Computed properties of CdNaO2 (P4/mmm)

CdNaO2 was modelled from CaAgO2 (Cmme) by replacing Ag by Na, then replacing Ca by Cd.

Structure relaxed by PBEsol in the program VASP. Relaxed separately: the machine-learned potential SevenNet-0.

Computing times, on virtual CPUs of a shared server
Method | k-points | One run
PBEsol (VASP) | 12×12×9 | 69 s on 1 CPU
r2SCAN (VASP) | 12×12×9 | 2.7 min on 2 CPUs
SevenNet-0 | n/a | under 1 s on 1 CPU
One run is the wall time to compute the 4-atom cell from scratch, at fixed geometry with those k-points, plus any analysis of its bands, orbitals and charges, which differs between methods.

The density of states is a broadened average over interpolated bands, and can be 20% or more from the value at the Fermi level itself. The Fermi velocity is from interpolated bands, which at times puts it 10 to 20% too low.

Property | PBEsol | SevenNet-0
Formation energy (eV/atom) | −0.926 | −0.933
Volume per atom (Å³) | 12.11 | 12.96
Bulk modulus (GPa) | 102 | 73
Density of states at E_F (states/eV per atom) | 1.01 | n/a
Shear modulus (GPa) | 43 | 36
Debye temperature from elasticity (K) | 396 | 368
Highest phonon at Γ (cm⁻¹) | 449 | 348
Mean Fermi velocity (10⁵ m/s) | 1.9 | n/a

It has no band gap in PBEsol, and the states at the Fermi level are mainly O p.

At 0 K, PBEsol finds no imaginary vibration at the zone centre.

The crystal is tetragonal (P4/mmm). Its primitive cell in extended XYZ format, in Å:
4
Lattice="3.2863 0 0 0 3.2863 0 0 0 4.4851" pbc="T T T"
O 0 0 2.243
O 1.643 1.643 0
Cd 0 0 0
Na 1.643 1.643 2.243